Orthorhombic Zr5Cr from first principles

Zr5Cr was modelled from Ti5Cr (Cmmm) by replacing Ti by Zr.

We optimised the atoms and lattice with plane-wave r2SCAN in our DFT code, keeping the symmetry. We then ran PBEsol+SOC (VASP) on the result. For comparison we relaxed it with the hybrid HSE06 (our DFT code) and PBEsol (our DFT code).

Computing times, on virtual CPUs of a shared AMD EPYC server
Method | k-points | One run
r2SCAN (our DFT code) | 9×9×13 | 2.8 min on 4 CPUs
PBEsol (our DFT code) | 9×9×13 | 1.9 min on 1 CPU
PBEsol+SOC (VASP) | 9×9×13 | not given
r2SCAN (our DFT code, second run) | 9×9×13 | 2.1 min on 2 CPUs
HSE06 (our DFT code) | 7×7×11 | 77 s on 16 CPUs
PBEsol+DMFT (w2dynamics) | 10×8×8 | not given
One run is the wall time to compute the 6-atom cell from scratch, at fixed geometry with those k-points, plus any analysis of its bands, orbitals and charges, which differs between methods. DMFT's k-points and times are for primitive cells, which can have fewer atoms, and one run covers its bands and all the iterations of its loop.

r2SCAN tends to overstate a metal's moments. HSE06 tends to make a metal's bands too wide and its moments too large, so a GGA is often nearer to measurement. The density of states is a broadened average over interpolated bands, and can be 20% or more from the value at the Fermi level itself. The spins were started parallel, and another order may lie lower.

The crystal is orthorhombic (Cmmm). Its primitive cell in extended XYZ format, in Å:
6
Lattice="2.459 -7.5706 0 2.459 7.5706 0 0 0 3.5334" pbc="T T T"
Zr 0 0 0
Zr 2.459 -2.192 0
Zr 2.459 2.192 0
Zr 2.459 -4.89 1.767
Zr 2.459 4.89 1.767
Cr 2.459 0 1.767

At 0 K, r2SCAN finds no imaginary vibration at the zone centre, though PBEsol finds it unstable, with imaginary vibration at the zone centre (down to 128i cm⁻¹). In r2SCAN it is unstable against its elements.

Formation energy (eV/atom): r2SCAN gives 0.110, HSE06 gives 0.122, PBEsol gives 0.106
Spin moment per atom (μB): r2SCAN gives 0.29, HSE06 gives 0.29, PBEsol gives 0.06, PBEsol+SOC gives 0.26
Volume per atom (Å³): r2SCAN gives 21.93, HSE06 gives 22.21, PBEsol gives 20.38
Bulk modulus (GPa): PBEsol gives 105
Density of states at E_F (states/eV per atom): r2SCAN gives 1.19, HSE06 gives 0.75, PBEsol gives 1.32, PBEsol+SOC gives 1.60
Shear modulus (GPa): PBEsol gives 35
Debye temperature from elasticity (K): PBEsol gives 274
Highest phonon at Γ (cm⁻¹): r2SCAN gives 196, PBEsol gives 211

It has no band gap in r2SCAN, and the states at the Fermi level are mainly Zr d. It has none in HSE06 either. Dynamical mean-field theory (PBEsol+DMFT in w2dynamics; U = 4.5 eV and J = 0.7 eV on Cr d) describes the paramagnet at 600 K. Such results depend on U and J. The paramagnet is a metal whose carriers scatter strongly off the large moments of Cr, so no mass enhancement is given. It has unscreened d moments of up to 2.7 μB.